Computed properties of In4Ga2As3P3 (P1)

This crystal was derived from In2GaP3 (Imm2; itself made from InP by substitution) by replacing 50% of the P by As in an ordered pattern.

Method
r2SCAN: meta-GGA DFT (VASP), gave the structure
HSE06: hybrid DFT (VASP), at the r2SCAN geometry
PBEsol: plane-wave DFT (VASP), relaxed for itself

Computing times, on virtual CPUs of a shared Intel Xeon server
Method | k-points | One run
r2SCAN (VASP) | 5×5×4 | not given
PBEsol (VASP) | 5×5×4 | not given
rSCAN (GPAW) | 5×5×4 | 11 min on 8 CPUs
HSE06 (VASP) | 3×3×2 | not given
One run is the wall time to compute the 12-atom cell from scratch, at fixed geometry with those k-points, plus any analysis of its bands, orbitals and charges, which differs between methods.

The formation energy's elemental references include orthorhombic P.

Structure
The crystal is triclinic (P1). Its primitive cell in extended XYZ format, in Å:
12
Lattice="-2.9304 2.0607 -6.2137 2.9388 -2.0608 -6.2177 -5.8698 -4.1225 0.0039" pbc="T T T"
P -4.246 -4.12 -6.193
P -4.248 -0.002 -6.219
P -1.547 -2.063 -4.25
As -4.489 -4.118 -1.979
As -1.548 -2.064 -8.182
As -4.477 -4.122 -10.453
Ga -2.95 -2.064 -6.163
Ga 2.888 -2.057 -6.216
In -2.872 -2.064 -2.049
In -5.827 -4.119 -8.197
In 0.003 -0.041 -4.224
In -2.921 -2.022 -10.442

Properties
Property | r2SCAN | HSE06 | PBEsol
Band gap (eV) | 0.66 | 1.02 | 0.20
Formation energy (eV/atom) | −0.395 | n/a | −0.233
Volume per atom (Å³) | 25.06 | n/a | 24.82
Harmonic-mean electron mass (m_e) | 0.053 | n/a | n/a

In r2SCAN the gap is direct in this ordered cell; the valence edge is mainly As p and P p; the conduction edge is mainly In s, P s and Ga s. The tight-binding model GFN1-xTB has no result, as it failed a test of convergence.

Stability
At 0 K, the machine-learned potential MACE-MPA-0 finds no imaginary vibration at the zone centre. Its r2SCAN energy of mixing from In2GaP3 and In2GaAs3 in the Imm2 structure is +9 meV/atom.